Relaxed structures from a DFT study of Ni on B's site in BAs (F-43m)

They can include metastable forms and reference structures, such as a clean host or a free molecule. Learned potentials proposed many of the starting structures, and made any amorphous part.

A periodic cell (As27B26Ni, charge -1), relaxed in r2SCAN:
54
Lattice="-7.1767 0 7.1767 0 7.1767 7.1767 -7.1767 7.1767 0" pbc="T T T"
B -7.172 4.777 2.423
B -9.564 7.177 2.417
B -4.79 7.177 2.415
B -7.18 9.577 2.42
As -3.587 3.59 3.592
As -5.974 5.976 3.612
As -8.378 8.38 3.612
B -4.776 4.781 4.811
B -7.176 7.178 4.802
B -9.575 9.575 4.811
As -5.997 3.576 5.978
As -8.379 5.977 5.984
As -3.567 6 5.981
As -10.784 8.357 5.981
As -5.973 8.378 5.984
As -8.354 10.781 5.979
B -4.825 2.358 7.175
B -7.18 4.781 7.185
B -9.578 7.174 7.185
B -4.774 7.183 7.185
B -7.172 9.575 7.185
B -9.526 11.998 7.175
As -8.376 3.577 8.369
As -10.787 5.979 8.367
As -5.979 5.984 8.368
As -8.372 8.372 8.368
As -3.565 8.377 8.367
As -10.764 10.766 8.366
As -5.976 10.78 8.369
As -13.183 8.367 8.479
As -8.348 13.163 8.486
B -9.567 4.792 9.567
B -4.782 4.785 9.565
B -7.176 7.178 9.572
B -9.57 9.57 9.565
B -4.784 9.564 9.567
As -8.369 5.985 10.771
As -10.766 8.371 10.757
As -5.982 8.371 10.771
As -13.159 10.764 10.757
As -8.37 10.767 10.757
As -10.764 13.161 10.757
B -9.585 7.207 11.932
B -7.205 9.593 11.929
B -14.323 11.94 11.929
B -11.943 14.325 11.932
B -11.955 9.575 11.961
B -9.574 11.957 11.961
As -8.444 8.466 13.09
As -13.083 13.068 13.09
As -10.764 10.766 13.17
Ni -7.182 7.173 14.262
B -9.579 9.589 14.325
B -11.949 11.944 14.325

A periodic cell (As27B26Ni, charge -1, atomic moments summing to 1.5 μB), relaxed in r2SCAN:
54
Lattice="-7.1767 0 7.1767 0 7.1767 7.1767 -7.1767 7.1767 0" pbc="T T T"
B -4.747 4.746 0.002
B -4.793 2.384 2.408
As -3.588 3.59 3.592
As -5.984 5.985 3.574
As -8.368 8.371 3.574
B -9.568 4.785 4.788
B -4.79 4.792 4.79
B -7.176 7.178 4.784
B -9.562 9.563 4.79
B -4.784 9.571 4.788
As -5.988 3.59 5.98
As -8.371 5.983 5.979
As -3.586 5.989 5.98
As -10.766 8.367 5.98
As -5.981 8.373 5.979
As -8.365 10.766 5.98
B -9.605 2.433 7.178
B -4.775 2.404 7.181
B -7.177 4.789 7.187
B -9.566 7.176 7.187
B -4.786 7.18 7.187
B -7.175 9.567 7.187
B -9.577 11.951 7.18
As -8.373 3.589 8.374
As -10.767 5.98 8.374
As -5.983 5.985 8.38
As -13.129 8.406 8.402
As -8.369 8.37 8.38
As -3.585 8.376 8.375
As -10.764 10.766 8.368
As -5.979 10.767 8.374
As -8.399 13.126 8.402
B -9.559 4.795 9.584
B -11.96 7.189 9.57
B -7.176 7.178 9.591
B -14.34 9.573 9.57
B -9.569 9.571 9.576
B -11.96 11.961 9.576
B -7.188 11.959 9.57
B -9.568 14.343 9.57
As -8.365 5.988 10.795
As -10.771 8.368 10.759
As -5.987 8.368 10.795
As -13.163 10.759 10.758
As -8.366 10.773 10.758
As -10.758 13.164 10.759
B -9.59 7.206 11.96
B -7.205 9.594 11.961
B -14.323 11.938 11.961
B -11.939 14.327 11.96
As -8.486 8.495 13.124
As -13.043 13.037 13.124
As -10.764 10.766 13.163
Ni -7.176 7.178 14.224

A periodic cell (As27B26Ni, charge +1), relaxed in r2SCAN:
54
Lattice="-7.1767 0 7.1767 0 7.1767 7.1767 -7.1767 7.1767 0" pbc="T T T"
B -2.459 2.463 0.038
B -4.715 4.715 0.038
B -4.796 2.381 2.432
B -2.38 4.798 2.432
As -3.588 3.589 3.602
As -5.984 5.985 3.577
As -8.368 8.371 3.577
B -7.197 2.421 4.794
B -9.564 4.791 4.786
B -4.792 4.793 4.78
B -11.943 7.168 4.798
B -7.176 7.178 4.775
B -2.409 7.187 4.798
B -9.56 9.562 4.78
B -4.788 9.565 4.786
B -7.155 11.934 4.794
As -5.991 3.609 5.978
As -8.368 5.988 5.979
As -3.605 5.992 5.98
As -10.748 8.364 5.98
As -5.984 8.368 5.979
As -8.361 10.747 5.979
B -4.777 2.403 7.131
B -2.399 4.776 7.131
B -7.181 4.797 7.186
B -9.56 7.173 7.187
B -4.793 7.182 7.187
B -7.171 9.559 7.186
As -8.38 3.614 8.384
As -10.742 5.973 8.384
As -5.987 5.99 8.382
As -13.119 8.416 8.393
As -8.365 8.366 8.381
As -3.61 8.383 8.384
As -5.973 10.742 8.384
As -10.764 10.766 8.383
As -8.411 13.116 8.393
B -7.184 2.394 9.547
B -11.964 7.164 9.546
B -2.388 7.191 9.546
B -7.169 11.963 9.548
B -4.785 4.786 9.564
B -7.176 7.178 9.594
B -9.567 9.569 9.564
As -8.354 5.993 10.808
As -10.77 8.383 10.761
As -5.997 8.363 10.808
As -13.15 10.752 10.756
As -8.38 10.78 10.755
As -10.758 13.149 10.761
As -8.532 8.55 13.169
As -10.763 10.766 13.152
As -12.996 12.981 13.169
Ni -7.175 7.178 14.146

A periodic cell (As27B26Ni, charge +1, atomic moments summing to 1.5 μB), relaxed in r2SCAN:
54
Lattice="-7.1767 0 7.1767 0 7.1767 7.1767 -7.1767 7.1767 0" pbc="T T T"
Ni -7.176 7.178 0.014
B -2.408 0.018 2.409
B -4.782 2.394 2.388
B -0.012 2.415 2.411
B -7.163 4.764 2.411
B -4.768 7.161 2.409
As -3.588 3.59 3.587
As -5.982 5.982 3.6
As -8.37 8.374 3.6
B -4.775 0.011 4.765
B -7.169 2.405 4.764
B -2.394 2.395 4.786
B -9.57 4.783 4.788
B -4.782 4.784 4.787
B -7.176 7.178 4.789
As -5.987 3.594 5.978
As -8.373 5.982 5.981
As -3.591 5.99 5.978
As -10.762 8.366 5.978
As -5.979 8.374 5.981
As -8.365 10.761 5.978
B -4.784 2.396 7.146
B -2.392 4.783 7.146
B -7.177 4.788 7.177
B -9.569 7.175 7.177
B -4.783 7.18 7.177
B -7.175 9.568 7.177
As -8.373 3.591 8.365
As -10.766 5.979 8.364
As -5.982 5.986 8.367
As -8.37 8.369 8.367
As -3.586 8.376 8.364
As -10.764 10.766 8.393
As -5.98 10.764 8.365
As -13.085 8.453 8.488
As -8.444 13.079 8.488
B -9.57 4.785 9.564
B -4.791 4.793 9.566
B -7.176 7.178 9.565
B -9.561 9.563 9.566
As -8.37 5.982 10.757
As -10.757 8.381 10.773
As -5.982 8.374 10.757
As -13.152 10.773 10.773
As -8.377 10.759 10.773
As -10.772 13.151 10.773
B -7.183 4.774 11.94
B -9.577 7.168 11.941
B -11.959 9.573 11.964
As -8.444 8.454 13.089
As -13.085 13.078 13.088
As -10.764 10.766 13.165
B -9.58 9.585 14.344
B -11.949 11.947 14.344

A periodic cell (As27B26Ni, charge -3), relaxed in r2SCAN:
54
Lattice="-7.1767 0 7.1767 0 7.1767 7.1767 -7.1767 7.1767 0" pbc="T T T"
As -5.997 5.981 3.548
As -8.372 8.358 3.548
As -3.598 3.58 3.566
B -4.798 4.79 4.776
B -7.185 7.169 4.775
B -9.569 9.553 4.775
As -5.986 3.568 5.97
As -8.384 5.971 5.969
As -3.574 5.974 5.97
As -10.792 8.366 5.97
As -5.987 8.368 5.969
As -8.383 10.774 5.971
B -7.181 4.774 7.173
B -9.582 7.173 7.173
B -4.784 7.168 7.172
Ni -0.031 7.151 7.155
B -11.958 9.576 7.213
B -7.186 9.568 7.172
B -9.605 11.921 7.214
As -8.37 3.556 8.356
As -10.799 5.984 8.357
As -5.984 5.973 8.367
As -13.149 8.387 8.384
As -8.383 8.369 8.367
As -3.566 8.357 8.356
As -10.782 10.749 8.357
As -5.998 10.787 8.355
As -8.425 13.101 8.399
B -9.568 4.786 9.549
B -4.803 9.551 9.545
B -11.97 7.21 9.571
B -7.185 7.169 9.572
B -14.321 9.563 9.568
B -9.581 9.564 9.58
B -7.226 11.949 9.572
B -11.966 11.952 9.58
B -9.582 14.305 9.576
As -8.38 5.974 10.773
As -10.77 8.349 10.759
As -5.989 8.366 10.774
As -13.182 10.765 10.759
As -8.365 10.753 10.762
As -10.777 13.167 10.764
B -9.58 7.216 11.948
B -11.962 9.571 11.956
B -7.219 9.577 11.952
B -14.323 11.946 11.953
B -9.585 11.944 11.959
B -11.96 14.306 11.95
As -8.41 8.409 13.112
As -13.133 13.114 13.114
As -10.775 10.757 13.17
B -9.57 9.561 14.311
B -11.973 11.959 14.311

A periodic cell (As27B26Ni, charge -2, atomic moments summing to 0.8 μB), relaxed in r2SCAN:
54
Lattice="-7.1767 0 7.1767 0 7.1767 7.1767 -7.1767 7.1767 0" pbc="T T T"
B -7.189 4.787 2.417
B -9.562 7.163 2.416
As -3.584 3.594 3.589
As -5.977 5.988 3.591
As -8.367 8.378 3.59
B -9.57 4.784 4.793
B -4.78 4.792 4.805
B -7.172 7.183 4.8
B -9.564 9.572 4.804
As -5.983 3.578 5.984
As -8.372 5.983 5.987
As -3.565 5.994 5.985
As -10.78 8.371 5.985
As -5.972 8.381 5.988
As -8.361 10.786 5.984
B -7.173 4.784 7.189
B -9.572 7.182 7.189
B -4.772 7.183 7.19
B -11.966 9.569 7.207
B -7.171 9.58 7.189
B -9.553 11.975 7.208
As -8.365 3.573 8.373
As -10.784 5.989 8.373
As -5.975 5.986 8.378
As -13.151 8.387 8.443
As -8.369 8.378 8.378
As -3.56 8.376 8.373
As -10.759 10.771 8.366
As -5.978 10.79 8.373
As -8.365 13.157 8.439
B -9.559 4.797 9.568
B -11.958 7.202 9.594
B -7.172 7.183 9.583
B -14.33 9.578 9.594
B -9.567 9.576 9.582
B -4.785 9.567 9.568
B -11.954 11.964 9.582
As -8.367 5.988 10.783
As -10.762 8.367 10.765
As -5.977 8.377 10.783
As -13.164 10.77 10.765
As -8.359 10.772 10.765
As -10.758 13.172 10.764
B -9.581 7.218 11.949
B -7.205 9.594 11.949
B -14.315 11.949 11.95
B -11.94 14.323 11.948
B -11.952 9.58 11.969
As -8.433 8.453 13.1
As -13.087 13.088 13.101
As -10.761 10.771 13.178
Ni -7.166 7.189 14.277
B -9.572 9.585 14.33
B -11.951 11.956 14.331

A periodic cell (As27B26Ni, atomic moments summing to 0.8 μB), relaxed in r2SCAN:
54
Lattice="-7.1767 0 7.1767 0 7.1767 7.1767 -7.1767 7.1767 0" pbc="T T T"
B -4.738 4.745 0.009
B -2.385 0.012 2.398
B -4.787 2.389 2.416
B -7.167 4.786 2.401
B -4.782 7.177 2.398
As -3.583 3.594 3.601
As -5.976 5.986 3.599
As -8.368 8.379 3.598
B -7.197 2.425 4.776
B -9.565 4.79 4.79
B -4.781 4.792 4.8
B -11.936 7.163 4.779
B -7.172 7.183 4.794
B -9.562 9.573 4.8
As -5.991 3.597 5.983
As -8.369 5.986 5.986
As -3.583 6.001 5.985
As -10.76 8.365 5.985
As -5.975 8.378 5.987
As -8.353 10.768 5.984
B -9.607 2.443 7.185
B -4.795 2.386 7.155
B -7.176 4.793 7.191
B -2.37 4.804 7.156
B -9.564 7.178 7.191
B -4.78 7.187 7.191
B -7.168 9.571 7.191
As -8.374 3.598 8.38
As -10.759 5.98 8.38
As -5.98 5.992 8.379
As -13.139 8.399 8.444
As -8.364 8.373 8.38
As -3.585 8.385 8.38
As -10.76 10.771 8.38
As -5.97 10.765 8.38
As -8.378 13.144 8.444
B -7.176 2.402 9.577
B -9.556 4.799 9.592
B -4.781 4.791 9.569
B -7.172 7.182 9.588
B -9.563 9.574 9.569
As -8.358 5.994 10.795
As -10.764 8.381 10.763
As -5.986 8.371 10.795
As -13.151 10.763 10.761
As -8.37 10.779 10.762
As -10.757 13.16 10.764
B -9.585 7.202 11.956
B -11.957 9.574 11.966
B -14.323 11.941 11.954
As -8.489 8.515 13.129
As -13.031 13.028 13.131
As -10.761 10.771 13.167
Ni -7.172 7.184 14.21

A periodic cell (As27B26Ni, atomic moments summing to 2.2 μB), relaxed in r2SCAN:
54
Lattice="-7.1767 0 7.1767 0 7.1767 7.1767 -7.1767 7.1767 0" pbc="T T T"
Ni -7.176 7.178 0.044
B -2.412 0.003 2.411
B -4.764 7.175 2.411
As -3.588 3.59 3.581
As -5.985 5.985 3.581
As -8.368 8.371 3.581
B -4.777 0.003 4.775
B -7.175 2.402 4.776
B -9.569 4.783 4.79
B -4.786 4.788 4.781
B -7.176 7.178 4.785
B -9.566 9.567 4.781
B -4.782 9.573 4.79
As -5.981 3.592 5.976
As -8.372 5.982 5.977
As -3.589 5.983 5.976
As -10.763 8.373 5.976
As -5.98 8.373 5.977
As -8.371 10.764 5.976
B -4.76 2.419 7.17
B -7.175 4.787 7.177
B -2.416 4.76 7.169
B -9.569 7.178 7.177
B -4.784 7.178 7.177
B -7.177 9.569 7.177
As -8.369 3.587 8.363
As -10.768 5.983 8.363
As -5.981 5.984 8.369
As -8.371 8.372 8.369
As -3.584 8.373 8.363
As -10.764 10.766 8.379
As -5.983 10.769 8.363
As -13.069 8.465 8.455
As -8.46 13.067 8.455
B -7.176 2.414 9.587
B -9.568 4.786 9.563
B -4.788 4.79 9.574
B -7.176 7.178 9.57
B -9.564 9.566 9.574
B -4.784 9.57 9.563
B -7.176 11.941 9.587
As -8.371 5.981 10.76
As -10.757 8.373 10.772
As -5.981 8.374 10.76
As -13.159 10.774 10.772
As -8.37 10.758 10.772
As -10.771 13.159 10.772
B -7.177 4.777 11.952
B -9.576 7.176 11.951
As -8.433 8.438 13.093
As -13.096 13.095 13.093
As -10.764 10.766 13.164
B -9.577 9.58 14.343
B -11.952 11.952 14.343

A periodic cell (As64B63Ni, charge +1), relaxed in r2SCAN:
128
Lattice="-9.5689 0 9.5689 0 9.5689 9.5689 -9.5689 9.5689 0" pbc="T T T"
B -4.792 4.791 0.002
B -2.4 0.026 2.399
B -2.382 4.76 2.381
B -9.56 7.19 2.398
B -4.772 7.163 2.393
B -9.556 11.952 2.413
B -7.085 9.553 2.48
As -3.585 3.578 3.582
As -5.977 5.973 3.587
As -8.36 8.368 3.608
As -10.757 10.761 3.599
B -4.784 0.019 4.78
B -4.784 4.774 4.782
B -0.005 4.789 4.787
B -11.957 7.183 4.783
B -7.173 7.162 4.793
B -2.393 7.164 4.77
B -9.562 9.564 4.793
B -4.785 9.559 4.781
B -11.957 11.96 4.786
B -7.171 11.96 4.792
As -5.983 3.577 5.977
As -8.373 5.968 5.985
As -3.589 5.975 5.973
As -10.76 8.371 5.985
As -5.983 8.367 5.98
As -13.151 10.765 5.981
As -8.37 10.765 5.985
As -10.764 13.158 5.981
B -7.167 0.027 7.159
B -7.186 4.758 7.182
B -2.39 4.789 7.174
B -14.352 7.184 7.175
B -9.568 7.166 7.178
B -4.793 7.163 7.171
B -11.957 9.566 7.177
B -7.178 9.563 7.176
B -14.348 11.96 7.175
B -9.567 11.964 7.177
B -4.796 11.961 7.165
As -8.39 3.55 8.377
As -10.763 5.968 8.371
As -5.989 5.968 8.368
As -13.15 8.37 8.373
As -8.375 8.367 8.37
As -3.606 8.375 8.355
As -15.536 10.76 8.374
As -10.762 10.765 8.37
As -5.987 10.766 8.367
As -13.153 13.159 8.368
As -8.374 13.163 8.37
As -10.762 15.56 8.369
B -2.419 11.958 9.548
Ni -9.576 0.181 9.565
B -9.57 4.764 9.565
B -4.779 4.787 9.559
B -16.744 7.199 9.576
B -11.957 7.167 9.566
B -7.18 7.167 9.563
B -2.39 7.199 9.552
B -14.342 9.563 9.57
B -9.569 9.565 9.565
B -4.793 9.565 9.559
B -16.727 11.946 9.572
B -11.957 11.963 9.564
B -7.179 11.963 9.564
B -9.567 14.365 9.564
As -10.753 3.551 10.748
As -13.147 5.969 10.762
As -8.376 5.968 10.756
As -15.526 8.37 10.775
As -10.763 8.367 10.758
As -5.988 8.371 10.754
As -13.149 10.765 10.76
As -8.375 10.767 10.757
As -3.6 10.761 10.752
As -15.537 13.159 10.771
As -10.762 13.162 10.755
As -5.985 13.158 10.76
As -13.159 15.555 10.762
As -8.373 15.558 10.761
As -10.799 17.911 10.817
As -17.781 10.748 10.93
B -11.954 14.366 11.95
B -7.175 4.782 11.959
B -9.569 7.166 11.951
B -4.786 7.184 11.953
B -11.959 9.563 11.954
B -7.18 9.567 11.952
B -14.344 11.958 11.961
B -9.57 11.963 11.952
B -4.788 11.96 11.955
B -7.178 14.357 11.956
As -10.764 5.97 13.144
As -13.153 8.367 13.149
As -8.377 8.371 13.142
As -10.767 10.766 13.143
As -5.986 10.765 13.146
As -13.154 13.168 13.145
As -8.374 13.159 13.147
As -15.506 10.766 13.198
As -17.93 13.163 13.171
As -15.548 15.551 13.15
As -10.765 15.552 13.157
As -13.163 17.935 13.16
B -7.179 7.183 14.344
B -9.574 9.564 14.336
B -11.969 11.962 14.334
B -7.181 11.96 14.344
B -14.354 14.359 14.348
B -9.568 14.359 14.342
As -10.778 8.374 15.524
As -13.201 10.769 15.499
As -8.383 10.765 15.531
As -15.553 13.169 15.549
As -10.777 13.168 15.521
As -17.939 15.556 15.54
As -13.159 15.552 15.543
As -15.543 17.934 15.534
B -12.049 9.564 16.649
B -9.58 7.199 16.737
B -9.593 11.963 16.706
B -16.752 14.367 16.747
B -11.965 14.354 16.736
As -10.923 10.769 17.768
As -13.175 13.165 17.923
As -15.549 15.557 17.933
As -17.896 17.919 17.895

A periodic cell (As64B63Ni, atomic moments summing to 0.8 μB), relaxed in r2SCAN:
128
Lattice="-9.5689 0 9.5689 0 9.5689 9.5689 -9.5689 9.5689 0" pbc="T T T"
B -7.129 7.124 0.005
B -2.374 0.016 2.366
B -4.776 7.172 2.394
As -3.585 3.586 3.584
As -5.977 5.976 3.588
As -8.366 8.373 3.583
As -10.754 10.765 3.577
B -4.782 0.011 4.78
B -2.388 2.387 4.777
B -4.782 4.78 4.785
B -0.001 4.782 4.782
B -11.955 7.181 4.774
B -7.175 7.173 4.781
B -9.565 9.565 4.776
As -5.982 3.584 5.982
As -8.373 5.981 5.977
As -3.585 5.981 5.981
As -10.761 8.377 5.973
As -5.98 8.374 5.975
As -13.154 10.765 5.978
As -8.373 10.763 5.973
As -10.765 13.152 5.976
B -7.187 0.007 7.195
B -7.181 4.78 7.178
B -14.351 7.176 7.176
B -9.569 7.177 7.171
B -4.782 7.179 7.176
B -11.96 9.566 7.172
B -7.176 9.568 7.171
B -14.355 11.955 7.177
B -9.567 11.956 7.171
B -11.959 14.346 7.173
B -7.175 14.348 7.173
B -9.561 16.725 7.172
As -8.384 3.583 8.371
As -10.765 5.984 8.368
As -5.982 5.983 8.367
As -13.155 8.374 8.371
As -8.373 8.374 8.366
As -3.586 8.385 8.365
As -15.551 10.763 8.382
As -10.764 10.763 8.367
As -5.982 10.765 8.366
As -13.156 13.152 8.368
As -8.372 13.151 8.369
As -10.762 15.536 8.37
B -7.165 2.408 9.574
B -9.571 4.787 9.565
B -4.78 4.786 9.559
B -11.96 7.177 9.566
B -7.177 7.178 9.564
B -2.394 7.169 9.558
B -14.351 9.563 9.57
B -9.569 9.567 9.566
B -4.784 9.57 9.563
B -11.96 11.956 9.567
B -7.176 11.956 9.566
B -9.565 14.344 9.568
B -4.791 14.356 9.567
As -3.586 10.774 10.746
As -10.766 3.586 10.752
As -13.153 5.98 10.763
As -8.375 5.985 10.759
As -15.539 8.367 10.769
As -10.765 8.373 10.764
As -5.982 8.379 10.758
As -17.869 10.788 10.832
As -13.155 10.762 10.763
As -8.373 10.764 10.763
As -15.543 13.169 10.76
As -10.763 13.152 10.763
As -5.979 13.151 10.764
As -13.164 15.544 10.758
As -8.361 15.527 10.768
As -10.775 17.859 10.798
B -9.558 2.406 11.964
B -11.955 4.783 11.958
B -7.177 4.79 11.955
B -9.568 7.178 11.961
B -4.784 7.181 11.95
B -16.713 9.574 11.983
B -11.959 9.567 11.962
B -7.178 9.567 11.961
B -14.355 11.96 11.954
B -9.569 11.956 11.963
B -4.782 11.956 11.958
B -7.172 14.338 11.966
B -11.959 14.356 11.953
B -9.558 16.723 11.968
As -13.161 13.16 13.146
As -15.548 15.551 13.149
As -13.155 17.938 13.147
As -10.764 5.984 13.156
As -13.153 8.373 13.159
As -8.376 8.376 13.159
As -15.537 10.761 13.162
As -10.767 10.765 13.16
As -5.985 10.766 13.156
As -17.941 13.166 13.155
As -8.373 13.15 13.161
As -10.763 15.541 13.158
B -7.178 7.176 14.348
B -14.36 9.574 14.343
B -16.747 11.958 14.344
B -11.968 11.967 14.343
B -14.355 14.357 14.346
B -9.569 14.362 14.341
B -11.953 7.18 14.361
B -9.571 9.568 14.358
B -7.182 11.952 14.363
As -13.186 10.768 15.518
As -15.554 13.157 15.538
As -10.774 13.185 15.523
As -17.938 15.537 15.536
As -13.159 15.557 15.538
As -15.551 17.933 15.548
As -10.763 8.385 15.564
As -8.392 10.766 15.565
B -12.007 9.598 16.704
B -14.362 11.966 16.736
B -9.598 12.006 16.71
B -11.968 14.367 16.736
As -10.904 10.883 17.842
As -13.187 13.191 17.932
As -15.527 15.526 17.939
As -17.862 17.812 17.941
Ni -9.593 9.621 19.044
B -12.017 12.023 19.109

A periodic cell (As64B63Ni, charge -1, atomic moments summing to 1.5 μB), relaxed in r2SCAN:
128
Lattice="-9.5689 0 9.5689 0 9.5689 9.5689 -9.5689 9.5689 0" pbc="T T T"
B -9.574 7.159 2.413
As -3.585 3.581 3.584
As -5.979 5.976 3.589
As -8.366 8.369 3.592
As -10.758 10.758 3.584
B -4.783 4.778 4.784
B -11.962 7.178 4.782
B -7.177 7.171 4.79
B -9.565 9.565 4.785
B -4.789 9.568 4.779
B -11.955 11.954 4.782
B -7.175 11.962 4.786
As -5.982 3.581 5.982
As -8.372 5.972 5.983
As -3.587 5.978 5.98
As -10.763 8.371 5.98
As -5.979 8.368 5.981
As -13.158 10.763 5.978
As -8.372 10.764 5.981
As -10.765 13.158 5.979
B -7.183 4.77 7.185
B -14.354 7.179 7.175
B -9.569 7.172 7.176
B -4.784 7.174 7.18
B -11.96 9.568 7.175
B -7.177 9.566 7.176
B -14.354 11.954 7.181
B -9.568 11.963 7.176
B -11.956 14.355 7.18
As -8.383 3.563 8.378
As -10.764 5.974 8.372
As -5.982 5.974 8.372
As -13.156 8.372 8.373
As -8.373 8.369 8.372
As -3.584 8.376 8.368
As -15.553 10.758 8.378
As -10.765 10.765 8.372
As -5.981 10.764 8.371
As -13.157 13.158 8.371
As -8.374 13.16 8.373
As -10.762 15.558 8.375
Ni -9.595 0.115 9.549
B -9.569 4.774 9.566
B -11.96 7.172 9.567
B -7.177 7.173 9.569
B -14.352 9.565 9.571
B -9.569 9.567 9.568
B -4.784 9.567 9.565
B -16.723 11.967 9.59
B -11.96 11.962 9.568
B -7.176 11.962 9.567
B -14.349 14.357 9.572
B -9.567 14.359 9.568
B -11.967 16.741 9.58
As -10.757 3.562 10.751
As -13.154 5.972 10.763
As -8.375 5.974 10.761
As -15.546 8.37 10.77
As -10.765 8.369 10.764
As -5.98 8.372 10.762
As -13.155 10.763 10.764
As -8.372 10.765 10.763
As -3.58 10.76 10.755
As -15.536 13.167 10.762
As -10.763 13.16 10.761
As -5.978 13.157 10.763
As -13.161 15.549 10.759
As -8.371 15.554 10.765
As -10.79 17.887 10.819
As -17.827 10.794 10.878
B -11.951 4.769 11.951
B -14.348 7.171 11.958
B -9.568 7.173 11.96
B -4.784 7.178 11.96
B -16.69 9.573 12.016
B -11.96 9.567 11.96
B -7.177 9.568 11.96
B -19.115 11.967 11.982
B -14.35 11.962 11.961
B -9.569 11.962 11.959
B -4.781 11.953 11.954
B -16.744 14.353 11.961
B -11.959 14.359 11.957
B -7.177 14.351 11.958
B -11.967 19.125 11.97
As -13.156 13.164 13.149
As -10.764 5.974 13.154
As -13.156 8.369 13.156
As -8.374 8.373 13.156
As -15.524 10.763 13.18
As -10.765 10.765 13.155
As -5.979 10.763 13.156
As -17.942 13.168 13.169
As -8.372 13.156 13.157
As -10.761 15.544 13.164
As -15.551 15.552 13.155
As -13.162 17.947 13.161
B -11.967 11.966 14.343
B -9.573 14.359 14.344
B -11.956 7.175 14.352
B -7.177 7.178 14.353
B -9.572 9.567 14.352
B -7.182 11.953 14.354
B -19.132 14.357 14.357
B -14.354 14.357 14.351
B -14.353 19.133 14.352
As -13.191 10.766 15.513
As -15.555 13.164 15.549
As -10.767 13.178 15.523
As -17.947 15.549 15.544
As -13.158 15.554 15.547
As -15.545 17.947 15.543
As -10.769 8.377 15.552
As -8.381 10.759 15.555
B -12.025 9.585 16.68
B -14.362 11.966 16.738
B -9.596 11.987 16.703
B -16.748 14.36 16.746
B -11.966 14.356 16.74
B -19.127 16.742 16.737
B -16.737 19.125 16.737
As -10.898 10.839 17.798
As -13.179 13.176 17.938
As -15.544 15.547 17.945
As -17.893 17.892 17.915
B -11.996 11.982 19.106
B -14.361 14.36 19.13
B -16.728 16.732 19.13

A periodic cell (As64B63Ni, charge +1), relaxed in r2SCAN:
128
Lattice="-9.5689 0 9.5689 0 9.5689 9.5689 -9.5689 9.5689 0" pbc="T T T"
Ni -0.021 0.01 0.02
B -4.786 4.786 0.003
B -7.163 7.163 0.002
As -3.585 3.586 3.582
As -5.98 5.98 3.582
As -8.376 8.374 3.585
As -10.759 10.761 3.583
B -4.786 0.007 4.783
B -2.39 2.39 4.777
B -9.561 4.783 4.782
B -4.783 4.782 4.778
B -0.007 4.786 4.782
B -11.96 7.178 4.782
B -7.176 7.176 4.778
B -9.567 9.569 4.779
B -4.785 9.559 4.781
As -5.981 3.586 5.976
As -8.372 5.982 5.977
As -3.587 5.979 5.975
As -10.762 8.374 5.977
As -5.983 8.371 5.978
As -13.155 10.764 5.978
As -8.373 10.764 5.978
As -10.765 13.154 5.976
B -7.164 0.008 7.158
B -9.564 2.411 7.152
B -4.783 2.392 7.171
B -11.96 4.787 7.173
B -7.175 4.785 7.17
B -2.392 4.781 7.171
B -14.352 7.18 7.174
B -9.567 7.177 7.171
B -4.784 7.175 7.17
B -0.006 7.163 7.157
B -11.959 9.569 7.171
B -7.177 9.568 7.171
B -9.569 11.96 7.171
B -4.786 11.961 7.173
B -7.179 14.353 7.174
As -8.372 3.593 8.369
As -10.763 5.984 8.368
As -5.981 5.981 8.368
As -13.153 8.374 8.369
As -8.373 8.373 8.368
As -3.593 8.374 8.37
As -15.544 10.763 8.371
As -10.764 10.764 8.368
As -5.983 10.764 8.368
As -13.156 13.155 8.368
As -8.373 13.153 8.368
As -10.764 15.544 8.369
B -11.974 2.409 9.565
B -7.153 2.413 9.562
B -9.567 4.787 9.562
B -4.785 4.783 9.558
B -11.96 7.177 9.564
B -7.176 7.177 9.562
B -2.415 7.151 9.559
B -14.349 9.568 9.564
B -9.568 9.568 9.565
B -4.786 9.569 9.562
B -11.96 11.96 9.563
B -7.176 11.96 9.564
B -9.569 14.349 9.563
As -10.761 3.592 10.756
As -13.155 5.982 10.761
As -8.373 5.983 10.758
As -15.543 8.374 10.758
As -10.765 8.372 10.761
As -5.983 8.374 10.758
As -17.85 10.845 10.837
As -13.153 10.764 10.759
As -8.373 10.765 10.76
As -3.591 10.761 10.755
As -15.534 13.172 10.769
As -10.764 13.154 10.758
As -5.981 13.155 10.761
As -13.174 15.533 10.768
As -8.375 15.543 10.759
As -10.853 17.841 10.844
B -9.568 2.411 11.969
B -11.959 4.784 11.955
B -7.178 4.787 11.956
B -14.351 7.175 11.957
B -9.569 7.176 11.955
B -4.787 7.179 11.955
B -16.721 9.563 11.975
B -11.96 9.568 11.956
B -7.175 9.57 11.955
B -2.411 9.571 11.973
B -14.349 11.959 11.955
B -9.568 11.96 11.956
B -4.782 11.96 11.955
B -11.959 14.349 11.955
B -7.176 14.351 11.956
B -9.565 16.72 11.976
As -8.374 8.375 13.148
As -10.765 10.765 13.149
As -10.765 5.982 13.152
As -13.156 8.373 13.152
As -15.534 10.772 13.169
As -5.981 10.765 13.152
As -17.936 13.172 13.168
As -13.157 13.157 13.153
As -8.373 13.155 13.152
As -10.773 15.532 13.169
As -15.551 15.55 13.154
As -13.173 17.935 13.169
B -11.961 7.176 14.347
B -7.179 7.18 14.347
B -9.569 9.569 14.344
B -11.96 11.959 14.346
B -7.175 11.961 14.347
B -14.353 14.354 14.348
B -16.746 11.961 14.351
As -10.763 8.375 15.539
As -13.173 10.772 15.53
As -8.376 10.765 15.539
As -15.549 13.16 15.545
As -10.773 13.172 15.53
As -17.936 15.54 15.534
As -13.159 15.55 15.545
As -15.541 17.936 15.536
B -11.979 9.563 16.719
As -10.84 10.843 17.848
As -13.172 13.172 17.93
As -15.54 15.539 17.931
As -17.877 17.876 17.87
